Relaxed structures: MgCd5Se5Te

In MgCd5Se5Te, one Cd atom in 15 (site 2 of 5) was replaced by Zn or Sb. All runs used one cell of 36 atoms, in which the atoms and the lattice relaxed.

Zn substituting for Cd (site 2 of 5) in MgCd5Se5Te (Cm), 1 in 15, relaxed in PBEsol (VASP):
36
Lattice="-7.1556 -6.4917 -0.0139 -7.1556 6.4917 -0.0139 5.1826 0 -11.0027" pbc="T T T"
Cd -1.96 -2.162 -10.86
Cd -9.115 -0.002 -10.874
Cd -1.963 2.164 -10.867
Se -2.605 -4.328 -9.504
Se -2.64 0.001 -9.519
Se -2.64 4.327 -9.519
Cd -5.221 -4.328 -9.137
Cd -5.247 0.013 -9.108
Cd -5.247 4.315 -9.108
Se -5.949 -2.173 -7.781
Se 1.207 0.009 -7.767
Se -5.839 2.164 -7.66
Mg -1.337 0.025 -7.319
Mg -8.411 2.164 -7.335
Mg -1.337 4.303 -7.319
Se -1.925 -2.164 -6.109
Se -9.08 0 -6.123
Se -2.093 2.164 -6.081
Cd -4.508 -2.133 -5.556
Cd -11.664 -0.031 -5.57
Zn -4.509 2.164 -5.562
Se -5.102 0.125 -4.284
Se -5.102 4.203 -4.284
Se -5.187 -4.328 -4.226
Cd -7.704 0.031 -3.885
Cd -0.649 2.164 -3.875
Cd -7.704 4.297 -3.885
Te -8.435 -2.14 -2.32
Te -1.28 -0.024 -2.306
Te -8.48 2.164 -2.303
Cd -4.031 0.011 -1.854
Cd -4.031 4.317 -1.854
Cd -4.076 -4.328 -1.827
Se -4.572 -2.152 -0.408
Se -11.728 -0.012 -0.422
Se -4.571 2.164 -0.415

Sb substituting for Cd (site 2 of 5) in MgCd5Se5Te (Cm), 1 in 15, relaxed in PBEsol (VASP):
36
Lattice="-7.2358 -6.5673 -0.0128 -7.2358 6.5673 -0.0128 5.2426 0 -11.0779" pbc="T T T"
Cd -1.973 -2.195 -10.925
Cd -9.208 0.005 -10.938
Cd -1.983 2.189 -10.92
Se -2.673 -4.378 -9.595
Se -2.615 -0.003 -9.58
Se -2.615 4.381 -9.58
Cd -5.229 -0.057 -9.258
Cd 2.006 -2.132 -9.246
Cd 1.941 2.189 -9.211
Se -6.071 2.189 -8.035
Se -5.947 -2.187 -7.866
Se 1.289 -0.002 -7.853
Mg -1.356 -4.378 -7.395
Mg -8.496 -2.219 -7.394
Mg -1.26 0.03 -7.381
Se -1.909 -2.175 -6.167
Se -9.145 -0.014 -6.18
Se -1.89 2.189 -6.153
Cd -4.5 -6.496 -5.645
Cd -4.5 -2.261 -5.645
Sb -4.938 2.189 -5.531
Se -5.173 -4.378 -4.22
Se -5.278 -0.195 -4.15
Se -5.278 4.573 -4.15
Cd -7.797 -4.378 -3.921
Cd -7.914 -0.031 -3.853
Cd -0.678 -2.158 -3.84
Te -8.562 -2.234 -2.299
Te -1.327 0.045 -2.286
Te -8.537 2.189 -2.312
Cd -4.055 -4.378 -1.82
Cd -4.067 -0.006 -1.778
Cd -4.067 4.384 -1.778
Se -4.632 -2.202 -0.414
Se -11.868 0.013 -0.426
Se -4.651 2.189 -0.417
